Crystal record: Ca2Li2STeF2 (P4mm)

This crystal was built from Ba2Cu2STeF2 (P4mm) by replacing Cu by Li, then replacing Ba by Ca.

How was it computed?
VASP relaxed the cell in r2SCAN+rVV10, with PBE PAW potentials (Li_sv, F, S, Ca_sv, Te), a 520 eV cutoff, Gaussian smearing of 0.02 eV. That geometry also served for the hybrid HSE06 (VASP). A copy was also relaxed with rev-vdW-DF2 (VASP).

Computing times, on virtual CPUs of a shared Intel Xeon server
Method | k-points | One run
r2SCAN+rVV10 (VASP) | 6×6×3 | not given
rev-vdW-DF2 (VASP) | 6×6×3 | not given
GLLB-SC (GPAW) | 6×6×3 | 1.8 min on 2 CPUs
B3LYP (VASP) | 4×4×2 | not given
HSE06 (VASP) | 4×4×2 | not given
HSE06+BSE (VASP) | 7×7×3 | not given
One run is the wall time to compute the 8-atom cell from scratch, at fixed geometry with those k-points, plus any analysis of its bands, orbitals and charges, which differs between methods. The time of a method with +BSE in its name includes its semilocal bands and screening, but not the run whose gap it borrows.

Spin-orbit coupling is left out of the properties listed below, though the crystal holds Te. The formation energy's elemental references include the S8 molecule. Optical values are for the mean permittivity over polarisations, from direct transitions, broadened by 0.1 eV or more, and lack excitons, local fields and phonons. They have a k-mesh of their own (14×14×8), which can leave them a few per cent off. For HSE06 they come from the transitions of r2SCAN+rVV10, all moved by the difference between the direct gaps, which can jump by a few tenths of an eV where that gap changes its k-point or its bands. The onset of absorption is not the band gap. In tests on known crystals, it was typically 23% too low in PBEsol and 8% too low in r2SCAN, but 9% too high with the hybrid HSE06. In tests on transparent crystals, the index at 589 nm was typically 11% too high in PBEsol and 6% too high in r2SCAN, and 3 or 4% off with the hybrid HSE06.

Where are the atoms?
The crystal is tetragonal (P4mm). Its primitive cell in POSCAR format:
Ca2Li2STeF2
1.0
3.9694 0 0
0 3.9694 0
0 0 8.8985
F S Li Te Ca
2 1 2 1 2
Direct
0.5 0 0.1695
0 0.5 0.1695
0.5 0.5 0.8652
0.5 0 0.7047
0 0.5 0.7047
0 0 0.4998
0 0 0.03
0.5 0.5 0.3127

What does the calculation predict?
Band gap (eV): r2SCAN+rVV10 gives 2.36, HSE06 gives 2.70, rev-vdW-DF2 gives 1.90
Formation energy (eV/atom): r2SCAN+rVV10 gives −2.638, rev-vdW-DF2 gives −2.467
Volume per atom (Å³): r2SCAN+rVV10 gives 17.53, rev-vdW-DF2 gives 17.62
Onset of strong absorption (10 per μm), in eV: r2SCAN+rVV10 gives 4.07, HSE06 gives 4.42, rev-vdW-DF2 gives 3.52
Reflectance at 589 nm (%): r2SCAN+rVV10 gives 14.6, HSE06 gives 13.7, rev-vdW-DF2 gives 17.2

In r2SCAN+rVV10 the gap is indirect; the valence edge is mainly Te p. GLLB-SC in the program GPAW disagrees on the band gap, giving 3.69 eV.